Relaxed structures: Ti3Pt

In Ti3Pt, a fraction x of the Pt atoms was replaced by Pd. Every composition used one cell of 8 atoms with 2 of these sites, and the atoms and the lattice relaxed.

Ti3Pt (Pm-3n), relaxed in optB86b-vdW (VASP):
{"group": "Pm-3n", "cell": {"a": 5.006}, "sites": [["Pt", "2a", 0, 0, 0], ["Ti", "6c", 0, 0.5, 0.25]]}

Ti6PdPt (Pm-3), relaxed in optB86b-vdW (VASP):
{"group": "Pm-3", "cell": {"a": 5.013}, "sites": [["Pd", "1a", 0, 0, 0], ["Pt", "1b", 0.5, 0.5, 0.5], ["Ti", "6f", 0, 0.5, 0.2515]]}

Ti6PdPt (Pm-3), relaxed in HISS (our DFT code):
{"group": "Pm-3", "cell": {"a": 5.013}, "sites": [["Pd", "1a", 0, 0, 0], ["Pt", "1b", 0.5, 0.5, 0.5], ["Ti", "6f", 0, 0.5, 0.255]]}

Ti3Pd (Pm-3n), relaxed in optB86b-vdW (VASP):
{"group": "Pm-3n", "cell": {"a": 5.02}, "sites": [["Pd", "2a", 0, 0, 0], ["Ti", "6c", 0, 0.5, 0.25]]}

Ti3Pd (Pm-3n), relaxed in SCAN+rVV10 (VASP):
{"group": "Pm-3n", "cell": {"a": 5.017}, "sites": [["Pd", "2a", 0, 0, 0], ["Ti", "6c", 0, 0.5, 0.25]]}

Ti3Pd (Pm-3n), relaxed in HISS (our DFT code):
{"group": "Pm-3n", "cell": {"a": 5.025}, "sites": [["Pd", "2a", 0, 0, 0], ["Ti", "6c", 0, 0.5, 0.25]]}
